Relaxed structures: FeCoMn2

In FeCoMn2, every Mn atom was replaced by Pd or Pt. Each began in the structure of FeCoMn2, and the atoms and the lattice relaxed within its symmetry.

FeCoMn2 (Fm-3m), spin-polarized, relaxed in PBE (GPAW):
{"group": "Fm-3m", "cell": {"a": 5.677}, "sites": [["Co", "4b", 0, 0, 0.5], ["Fe", "4a", 0, 0, 0], ["Mn", "8c", 0.25, 0.25, 0.25]]}

FeCoMn2 (Fm-3m), spin-polarized, relaxed in r2SCAN (VASP) (doubtful):
{"group": "Fm-3m", "cell": {"a": 5.734}, "sites": [["Co", "4b", 0, 0, 0.5], ["Fe", "4a", 0, 0, 0], ["Mn", "8c", 0.25, 0.25, 0.25]]}

FeCoMn2 (Fm-3m), spin-polarized, relaxed in revPBE (SIESTA):
{"group": "Fm-3m", "cell": {"a": 5.719}, "sites": [["Co", "4b", 0, 0, 0.5], ["Fe", "4a", 0, 0, 0], ["Mn", "8c", 0.25, 0.25, 0.25]]}

FeCoPd2 (Fm-3m), spin-polarized, unstable to distortion according to a learned potential, relaxed in r2SCAN (VASP):
{"group": "Fm-3m", "cell": {"a": 6.009}, "sites": [["Co", "4b", 0, 0, 0.5], ["Fe", "4a", 0, 0, 0], ["Pd", "8c", 0.25, 0.25, 0.25]]}

FeCoPt2 (Fm-3m), spin-polarized, not the ground state, unstable to distortion according to a learned potential, relaxed in PBE (GPAW):
{"group": "Fm-3m", "cell": {"a": 6.074}, "sites": [["Co", "4b", 0, 0, 0.5], ["Fe", "4a", 0, 0, 0], ["Pt", "8c", 0.25, 0.25, 0.25]]}

FeCoPt2 (Fm-3m), spin-polarized, not the ground state, unstable to distortion according to a learned potential, relaxed in r2SCAN (VASP):
{"group": "Fm-3m", "cell": {"a": 6.07}, "sites": [["Co", "4b", 0, 0, 0.5], ["Fe", "4a", 0, 0, 0], ["Pt", "8c", 0.25, 0.25, 0.25]]}

FeCoPt2 (Fm-3m), spin-polarized, not the ground state, unstable to distortion according to a learned potential, relaxed in revPBE (SIESTA):
{"group": "Fm-3m", "cell": {"a": 6.126}, "sites": [["Co", "4b", 0, 0, 0.5], ["Fe", "4a", 0, 0, 0], ["Pt", "8c", 0.25, 0.25, 0.25]]}

FeCoPd2 (Fm-3m), held on the lattice of FeCoMn2, spin-polarized, relaxed in PBEsol (VASP):
{"group": "Fm-3m", "cell": {"a": 5.578}, "sites": [["Co", "4b", 0, 0, 0.5], ["Fe", "4a", 0, 0, 0], ["Pd", "8c", 0.25, 0.25, 0.25]]}

FeCoPd2 (Fm-3m), held on the lattice of FeCoMn2, spin-polarized, relaxed in r2SCAN (VASP):
{"group": "Fm-3m", "cell": {"a": 5.737}, "sites": [["Co", "4b", 0, 0, 0.5], ["Fe", "4a", 0, 0, 0], ["Pd", "8c", 0.25, 0.25, 0.25]]}
